Relaxed structures: Pb4SSeTe2

Films of Pb4SSeTe2 with (010) faces were cut to different thicknesses. Each has the bulk's composition, and bare surfaces. Indices refer to the conventional cell of the ordered crystal (C2/m). On the hexagonal axes of the simpler crystal in which S and Se aren't told apart, (010) is of the type {11-20}. The in-plane lattice was held at the bulk's, and all atoms relaxed.

Pb4SSeTe2 (C2/m), relaxed in r2SCAN (VASP):
{"group": "C2/m", "cell": {"a": 14.766, "b": 4.459, "c": 7.722, "beta": 100.04}, "sites": [["Pb", "4i", 0.1133, 0, 0.3778], ["Pb", "4i", 0.1158, 0.5, 0.865], ["S", "2d", 0, 0.5, 0.5], ["Se", "2a", 0, 0, 0], ["Te", "4i", 0.2467, 0.5, 0.2493]]}

The (010) surface of Pb4SSeTe2 (C2/m), 4.4 Å film, relaxed in r2SCAN (VASP):
16
Lattice="7.7226 -0.0002 0 -2.5743 14.5434 0 0 0 15.1998" pbc="T T F"
Te 1.287 3.545 6.499
Pb 3.932 5.479 6.523
Pb 1.216 9.064 6.523
Te 3.862 10.998 6.499
Pb 6.285 1.686 6.75
Se -1.287 7.272 6.684
Pb -1.136 12.857 6.75
S 3.861 0 7.162
S 2.574 7.272 8.038
Se 0 0 8.516
Pb 0.151 5.586 8.45
Pb 4.998 8.957 8.45
Pb 2.503 1.792 8.677
Te 5.149 3.726 8.701
Te 0 10.817 8.701
Pb 2.645 12.751 8.677

The (010) surface of Pb4SSeTe2 (C2/m), 6.6 Å film, relaxed in r2SCAN (VASP):
24
Lattice="7.7226 -0.0002 0 -2.5743 14.5434 0 0 0 17.3996" pbc="T T F"
Te 1.389 3.718 6.317
Te 3.759 10.825 6.317
Pb 6.102 1.431 6.618
Pb 3.774 5.602 6.645
Pb 1.374 8.942 6.645
Pb -0.954 13.112 6.618
Se -1.287 7.272 6.656
S 3.861 0 6.807
Se 0 0 8.7
Pb 2.416 2.051 8.7
Te 5.21 3.572 8.7
Pb 0 5.61 8.7
S 2.574 7.272 8.7
Pb 5.148 8.933 8.7
Te -0.061 10.971 8.7
Pb 2.732 12.492 8.7
S 3.861 0 10.593
Se -1.287 7.272 10.744
Pb 6.102 1.431 10.781
Pb 3.774 5.602 10.755
Pb 1.374 8.942 10.755
Pb -0.954 13.112 10.781
Te 1.389 3.718 11.082
Te 3.759 10.825 11.082

The (010) surface of Pb4SSeTe2 (C2/m), 8.8 Å film, relaxed in r2SCAN (VASP):
32
Lattice="7.7226 -0.0002 0 -2.5743 14.5434 0 0 0 19.5994" pbc="T T F"
Te 1.289 3.573 6.31
Te 3.859 10.97 6.31
Pb 6.326 1.63 6.538
Pb 3.872 5.601 6.508
Se -1.287 7.272 6.528
Pb 1.276 8.942 6.508
Pb -1.178 12.913 6.538
S 3.861 0 6.751
S 2.574 7.272 8.247
Se 0 0 8.428
Pb 2.544 1.748 8.421
Pb 0.103 5.537 8.351
Pb 5.045 9.006 8.351
Pb 2.604 12.795 8.421
Te 5.169 3.661 8.494
Te -0.02 10.882 8.494
Te 1.267 3.611 11.106
Te 3.882 10.932 11.106
Pb 6.332 1.735 11.248
Pb 3.891 5.523 11.178
Se -1.287 7.272 11.171
Pb 1.257 9.02 11.178
Pb -1.184 12.808 11.248
S 3.861 0 11.352
S 2.574 7.272 12.849
Se 0 0 13.071
Pb 2.563 1.67 13.091
Pb 0.109 5.642 13.061
Pb 5.039 8.902 13.061
Pb 2.585 12.873 13.091
Te 5.146 3.698 13.289
Te 0.002 10.845 13.289

The (010) surface of Pb4SSeTe2 (C2/m), 11.0 Å film, relaxed in r2SCAN (VASP):
40
Lattice="7.7226 -0.0002 0 -2.5743 14.5434 0 0 0 21.7991" pbc="T T F"
Te 1.289 3.636 6.313
Te 3.859 10.907 6.313
Se -1.287 7.272 6.534
Pb 6.222 1.572 6.575
Pb 3.788 5.603 6.635
Pb 1.36 8.941 6.635
Pb -1.074 12.972 6.575
S 3.861 0 6.738
Se 0 0 8.51
Pb 2.504 1.831 8.528
Pb 0.023 5.572 8.494
Pb 5.125 8.971 8.494
Pb 2.644 12.713 8.528
Te 5.163 3.642 8.635
S 2.574 7.272 8.551
Te -0.015 10.902 8.635
S 3.861 0 10.9
Pb 6.209 1.566 10.9
Te 1.273 3.644 10.9
Pb 3.798 5.625 10.9
Se -1.287 7.272 10.9
Pb 1.35 8.918 10.9
Te 3.875 10.899 10.9
Pb -1.061 12.977 10.9
Te 5.163 3.642 13.164
S 2.574 7.272 13.249
Te -0.015 10.902 13.164
Se 0 0 13.289
Pb 2.504 1.831 13.271
Pb 0.023 5.572 13.305
Pb 5.125 8.971 13.305
Pb 2.644 12.713 13.271
S 3.861 0 15.061
Pb 6.222 1.572 15.224
Pb 3.788 5.603 15.164
Pb 1.36 8.941 15.164
Pb -1.074 12.972 15.224
Se -1.287 7.272 15.266
Te 1.289 3.636 15.486
Te 3.859 10.907 15.486
